HfCSi2O8 (P3)

This crystal was derived from SnGeSi2O8 (P3; itself made from SiO2 by substitution) by replacing Sn by Hf, then replacing Ge by C.

How was it computed?
r2SCAN: meta-GGA DFT (VASP), gave the structure
PBEsol: plane-wave DFT (GPAW), relaxed for itself
MACE-MPA-0: machine-learned potential, relaxed for itself

Computing times, on virtual CPUs of a shared Intel Xeon server
Method | k-points | One run
r2SCAN (VASP) | 5×5×3 | not given
r2SCAN (GPAW) | 5×5×3 | 8.6 min on 6 CPUs
PBEsol (GPAW) | 5×5×3 | 2.5 min on 2 CPUs
rSCAN (VASP) | 5×5×3 | not given
MACE-MPA-0 | n/a | under 1 s on 1 CPU
One run is the wall time to compute the 12-atom cell from scratch, at fixed geometry with those k-points, plus any analysis of its bands, orbitals and charges, which differs between methods.

A machine-learned potential finds that this structure, once disturbed, distorts and gains at least 30 meV per atom. The formation energy's elemental references include diamond-cubic C.

What does the calculation predict?
Band gap (eV): r2SCAN gives 5.39, PBEsol gives 4.84
Formation energy (eV/atom): r2SCAN gives −2.523, PBEsol gives −2.309, MACE-MPA-0 gives −2.475
Volume per atom (Å³): r2SCAN gives 14.93, PBEsol gives 15.10, MACE-MPA-0 gives 15.30
Harmonic-mean electron mass (m_e): r2SCAN gives 0.662, PBEsol gives 0.648

In r2SCAN the gap is nearly direct; the valence edge is mainly O p; the conduction edge is mainly O s and Hf s.

What is known of its stability?
At 0 K, MACE-MPA-0 finds it unstable, with imaginary vibration at the zone centre (down to 120i cm⁻¹).

Where are the atoms?
The crystal is trigonal (P3). Its primitive cell in POSCAR format:
HfCSi2O8
1.0
-2.4079 4.1707 0
-2.4079 -4.1707 0
0 0 8.9182
O Si C Hf
8 2 1 1
Direct
0.3636 0.1009 0.0213
0.6522 0.0173 0.4723
0.9827 0.6349 0.4723
0.8991 0.2627 0.0213
0.3651 0.3478 0.4723
0 0 0.786
0.6667 0.3333 0.2243
0.7373 0.6364 0.0213
0 0 0.9666
0.6667 0.3333 0.4028
0.6667 0.3333 0.0718
0 0 0.5676